Relaxed structures: WRuCu

Biaxial strain was applied to WRuCu in the (110) plane. Positive strain is tensile. The atoms and the rest of the lattice relaxed, so that the only stress is the imposed one.

WRuCu (I4mm), -2% biaxial strain in the (110) plane, relaxed in r2SCAN (VASP):
{"group": "Fmm2", "cell": {"a": 4.346, "b": 4.492, "c": 8.23}, "sites": [["Cu", "4a", 0, 0, 0.329], ["Ru", "4a", 0, 0, 0.6637], ["W", "4a", 0, 0, 0.9964]]}

WRuCu (I4mm), -2% biaxial strain in the (110) plane, relaxed in PBEsol (VASP):
{"group": "Fmm2", "cell": {"a": 4.328, "b": 4.473, "c": 8.181}, "sites": [["Cu", "4a", 0, 0, 0.3286], ["Ru", "4a", 0, 0, 0.6641], ["W", "4a", 0, 0, 0.9963]]}

WRuCu (I4mm), -1% biaxial strain in the (110) plane, relaxed in r2SCAN (VASP):
{"group": "Fmm2", "cell": {"a": 4.391, "b": 4.463, "c": 8.314}, "sites": [["Cu", "4a", 0, 0, 0.3291], ["Ru", "4a", 0, 0, 0.6631], ["W", "4a", 0, 0, 0.9969]]}

WRuCu (I4mm), -1% biaxial strain in the (110) plane, relaxed in PBEsol (VASP):
{"group": "Fmm2", "cell": {"a": 4.372, "b": 4.444, "c": 8.264}, "sites": [["Cu", "4a", 0, 0, 0.3287], ["Ru", "4a", 0, 0, 0.6636], ["W", "4a", 0, 0, 0.9968]]}

WRuCu (I4mm), +1% biaxial strain in the (110) plane, relaxed in r2SCAN (VASP):
{"group": "Fmm2", "cell": {"a": 4.408, "b": 4.479, "c": 8.482}, "sites": [["Cu", "4a", 0, 0, 0.6706], ["Ru", "4a", 0, 0, 0.3384], ["W", "4a", 0, 0, 0.0019]]}

WRuCu (I4mm), +1% biaxial strain in the (110) plane, relaxed in PBEsol (VASP):
{"group": "Fmm2", "cell": {"a": 4.389, "b": 4.46, "c": 8.431}, "sites": [["Cu", "4a", 0, 0, 0.671], ["Ru", "4a", 0, 0, 0.3377], ["W", "4a", 0, 0, 0.0021]]}

WRuCu (I4mm), +2% biaxial strain in the (110) plane, relaxed in r2SCAN (VASP):
{"group": "Fmm2", "cell": {"a": 4.381, "b": 4.524, "c": 8.566}, "sites": [["Cu", "4a", 0, 0, 0.6703], ["Ru", "4a", 0, 0, 0.3393], ["W", "4a", 0, 0, 0.0013]]}

WRuCu (I4mm), +2% biaxial strain in the (110) plane, relaxed in PBEsol (VASP):
{"group": "Fmm2", "cell": {"a": 4.363, "b": 4.504, "c": 8.514}, "sites": [["Cu", "4a", 0, 0, 0.6708], ["Ru", "4a", 0, 0, 0.3386], ["W", "4a", 0, 0, 0.0015]]}

WRuCu (I4mm), +2% biaxial strain in the (110) plane, other dimensions held, relaxed in r2SCAN (VASP):
{"group": "Fmm2", "cell": {"a": 4.435, "b": 4.524, "c": 8.566}, "sites": [["Cu", "4a", 0, 0, 0.6702], ["Ru", "4a", 0, 0, 0.34], ["W", "4a", 0, 0, 0.0008]]}

WRuCu (I4mm), +2% biaxial strain in the (110) plane, other dimensions held, relaxed in PBEsol (VASP):
{"group": "Fmm2", "cell": {"a": 4.416, "b": 4.504, "c": 8.514}, "sites": [["Cu", "4a", 0, 0, 0.6707], ["Ru", "4a", 0, 0, 0.3392], ["W", "4a", 0, 0, 0.0011]]}
